Crystal record: Hf7ZrC8 (P4/mmm)

The starting structure is that of HfC (Fm-3m), with 1/8 of the Hf replaced by Zr in one ordered arrangement.

PBE: plane-wave DFT (VASP), gave the structure
PET-OMat-S: machine-learned potential, relaxed for itself

Computing times, on virtual CPUs of a shared server
Method | k-points | One run
PBE (VASP) | 7×7×4 | not given
r2SCAN (GPAW) | 7×7×4 | 7.6 min on 8 CPUs
PET-OMat-S | n/a | under 1 s on 1 CPU
One run is the wall time to compute the 16-atom cell from scratch, at fixed geometry with those k-points, plus any analysis of its bands, orbitals and charges, which differs between methods.

The density of states is a broadened average over interpolated bands, and can be 20% or more from the value at the Fermi level itself. The formation energy's elemental references include diamond-cubic C.

data_Hf7ZrC8
_symmetry_space_group_name_H-M 'P4/mmm'
_symmetry_Int_Tables_number 123
_cell_length_a 4.654
_cell_length_b 4.654
_cell_length_c 9.31
_cell_angle_alpha 90
_cell_angle_beta 90
_cell_angle_gamma 90
loop_
_atom_site_label
_atom_site_fract_x
_atom_site_fract_y
_atom_site_fract_z
C1 0.5 0.5 0.2502
C2 0 0 0.2516
C3 0 0.5 0.5
C4 0 0.5 0
Zr1 0 0 0
Hf1 0.5 0.5 0
Hf2 0 0.5 0.2506
Hf3 0 0 0.5
Hf4 0.5 0.5 0.5

Formation energy (eV/atom): PBE gives −1.003, PET-OMat-S gives −0.994
Bulk modulus (GPa): PBE gives 239, PET-OMat-S gives 232
Density of states within 0.4 eV of E_F (states/eV per atom): PBE gives 0.14
Shear modulus (GPa): PBE gives 183, PET-OMat-S gives 166

At 0 K, PET-OMat-S finds no imaginary vibration in a supercell of 64 atoms.